Relaxed structures: ZrN

In ZrN, one N atom in 16 was replaced by C, F or S. All runs used one cell of 32 atoms, in which the atoms and the lattice relaxed.

F substituting for N in ZrN (Fm-3m), 1 in 16, relaxed in PBEsol (VASP):
{"group": "Im-3m", "cell": {"a": 9.144}, "sites": [["F", "2a", 0, 0, 0], ["N", "6b", 0, 0, 0.5], ["N", "24h", 0, 0.2471, 0.2471], ["Zr", "8c", 0.25, 0.25, 0.25], ["Zr", "12d", 0, 0.25, 0.5], ["Zr", "12e", 0, 0, 0.2693]]}

S substituting for N in ZrN (Fm-3m), 1 in 16, relaxed in PBEsol (VASP):
{"group": "Im-3m", "cell": {"a": 9.199}, "sites": [["N", "6b", 0, 0, 0.5], ["N", "24h", 0, 0.2502, 0.2502], ["S", "2a", 0, 0, 0], ["Zr", "8c", 0.25, 0.25, 0.25], ["Zr", "12d", 0, 0.25, 0.5], ["Zr", "12e", 0, 0, 0.268]]}
